PdPt3Cu2Al2 (Fmm2)

This crystal was built from Pt2CuAl (P4/mmm) by relaxing it anew from a structure of space group Pmmm, then replacing 25% of the Pt by Pd in an ordered pattern.

How was it computed?
The DFT code relaxed the cell in r2SCAN, with the DFT code's soft PAW datasets, plane waves to 500 eV, Gaussian smearing of 0.1 eV. A copy was also relaxed with the hybrid HSE06 and the machine-learned potential PET-OMAD-S.

Computing times, on virtual CPUs of a shared Intel Xeon server
Method | k-points | One run
r2SCAN | 9×9×9 | 3.2 min on 1 CPU
HSE06 | 7×7×7 | 84 s on 6 CPUs
PET-OMAD-S | n/a | under 1 s on 1 CPU
One run is the wall time to compute the 8-atom cell from scratch, at fixed geometry with those k-points, plus any analysis of its bands, orbitals and charges, which differs between methods.

HSE06 tends to make a metal's bands too wide and its moments too large, so a GGA is often nearer to measurement. The density of states is a broadened average over interpolated bands, and can be 20% or more from the value at the Fermi level itself.

What does the calculation predict?
Formation energy (eV/atom): r2SCAN gives −0.713, HSE06 gives −0.826, PET-OMAD-S gives −0.673
Volume per atom (Å³): r2SCAN gives 13.71, HSE06 gives 13.74, PET-OMAD-S gives 13.56
Bulk modulus (GPa): r2SCAN gives 205, HSE06 gives 195, PET-OMAD-S gives 193
Density of states within 0.4 eV of E_F (states/eV per atom): r2SCAN gives 0.23, HSE06 gives 0.18

It has no band gap in r2SCAN. It has none in HSE06 either. The force field EAM has no result, as it relaxes the crystal to another structure.

What is known of its stability?
At 0 K, PBEsol in a DFT program finds no imaginary vibration at the zone centre. Its r2SCAN energy of mixing from Pt2CuAl and Pd2CuAl in the Pmmm structure is −5 meV/atom.

Where are the atoms?
The crystal is orthorhombic (Fmm2). Its primitive cell in extended XYZ format, in Å:
8
Lattice="-2.852 3.3944 0 -2.852 -3.3944 0 2.852 0 5.6629" pbc="T T T"
Al -1.426 -1.697 2.837
Al -1.426 1.697 2.837
Cu -1.426 -1.697 0.005
Cu -1.426 1.697 0.005
Pd 0 0 1.417
Pt -2.852 0 1.424
Pt 0 0 4.232
Pt -2.852 0 4.232